Computed properties of GaTe2PO8 (P21/c)

GaTe2PO8 was derived from GaTe2VO8 (P21/c) by replacing V by P.

How was it computed?
We optimised the atoms and lattice with plane-wave HSE06+D3 in VASP, keeping the symmetry. For comparison we relaxed it with r2SCAN+D3(BJ) (our DFT code).

Computing times, on virtual CPUs of a shared AMD EPYC server
Method | k-points | One run
HSE06+D3 (VASP) | 2×3×1 | not given
r2SCAN+D3(BJ) (our DFT code) | 3×4×1 | 94 s on 2 CPUs
r2SCAN (our DFT code) | 3×4×1 | 42 s on 2 CPUs
DD-RSH-CAM (our DFT code) | 2×2×1 | 93 s on 2 CPUs
One run is the wall time to compute the 48-atom cell from scratch, at fixed geometry with those k-points, plus any analysis of its bands, orbitals and charges, which differs between methods. One run of DD-RSH-CAM (our DFT code) leaves out the run for its permittivity. Semilocal runs correct the energies, forces and stresses of HSE06+D3 (VASP) for a coarse k-mesh, and a single run's time leaves them out.

Spin-orbit coupling is left out of the properties listed below, though the crystal holds Te. The formation energy's elemental references include orthorhombic P. HSE06+D3 (VASP): In tests on layered crystals, this functional mostly had a layer's own lattice within 1%, but put the layers 2 to 3% too far apart. The HSE06+D3 k-mesh is coarse, which can put its gap about 0.05 eV off.

Where are the atoms?
data_GaTe2PO8
_symmetry_space_group_name_H-M 'P21/c'
_symmetry_Int_Tables_number 14
_cell_length_a 7.958
_cell_length_b 4.771
_cell_length_c 16.93
_cell_angle_alpha 90
_cell_angle_beta 112.9
_cell_angle_gamma 90
loop_
_atom_site_label
_atom_site_fract_x
_atom_site_fract_y
_atom_site_fract_z
O1 0.2388 0.0405 0.2112
O2 0.0419 0.3801 0.0715
O3 0.78 0.44 0.1303
O4 0.1074 0.5516 0.253
O5 0.1092 0.4024 0.409
O6 0.6328 0.065 0.3205
O7 0.3309 0.3889 0.0209
O8 0.4306 0.351 0.4128
P1 0.2747 0.2152 0.4246
Ga1 0.0101 0.2136 0.1719
Te1 0.6623 0.2333 0.2186
Te2 0.2043 0.6555 0.0639

What does the calculation predict?
Band gap (eV): HSE06+D3 gives 5.00, r2SCAN+D3(BJ) gives 3.92
Formation energy (eV/atom): r2SCAN+D3(BJ) gives −1.702
Volume per atom (Å³): HSE06+D3 gives 12.34, r2SCAN+D3(BJ) gives 12.21
Harmonic-mean electron mass (m_e): r2SCAN+D3(BJ) gives 1.998

In HSE06+D3 the gap is nearly direct. BEEF-vdW in the program VASP disagrees on the harmonic-mean electron mass, giving 2.924 m_e. The hybrid DD-RSH-CAM in our DFT code disagrees on the band gap, giving 6.26 eV.